Relaxed structures: TaNbMo2

A uniaxial stress strained TaNbMo2 along [100]. Positive strain is tensile. Indices refer to the conventional cell of the ordered crystal (P2/m). The atoms and the rest of the lattice relaxed, so that the only stress is the imposed one.

TaNbMo2 (P2/m), +1.2% uniaxial strain along [100], relaxed in PBEsol (VASP):
{"group": "P2/m", "cell": {"a": 2.835, "b": 4.44, "c": 5.279, "beta": 99.77}, "sites": [["Mo", "2m", 0.2464, 0, 0.2497], ["Nb", "1f", 0, 0.5, 0.5], ["Ta", "1e", 0.5, 0.5, 0]]}

TaNbMo2 (P2/m), +2.4% uniaxial strain along [100], relaxed in PBEsol (VASP):
{"group": "P2/m", "cell": {"a": 2.869, "b": 4.423, "c": 5.258, "beta": 100.02}, "sites": [["Mo", "2m", 0.2466, 0, 0.2497], ["Nb", "1f", 0, 0.5, 0.5], ["Ta", "1e", 0.5, 0.5, 0]]}

TaNbMo2 (P2/m), +3.6% uniaxial strain along [100], relaxed in PBEsol (VASP):
{"group": "P2/m", "cell": {"a": 2.902, "b": 4.407, "c": 5.239, "beta": 100.26}, "sites": [["Mo", "2m", 0.2467, 0, 0.2497], ["Nb", "1f", 0, 0.5, 0.5], ["Ta", "1e", 0.5, 0.5, 0]]}

TaNbMo2 (P2/m), +3.6% uniaxial strain along [100], other dimensions held, relaxed in PBEsol (VASP):
{"group": "P2/m", "cell": {"a": 2.902, "b": 4.456, "c": 5.31, "beta": 99.85}, "sites": [["Mo", "2m", 0.2464, 0, 0.2495], ["Nb", "1f", 0, 0.5, 0.5], ["Ta", "1e", 0.5, 0.5, 0]]}
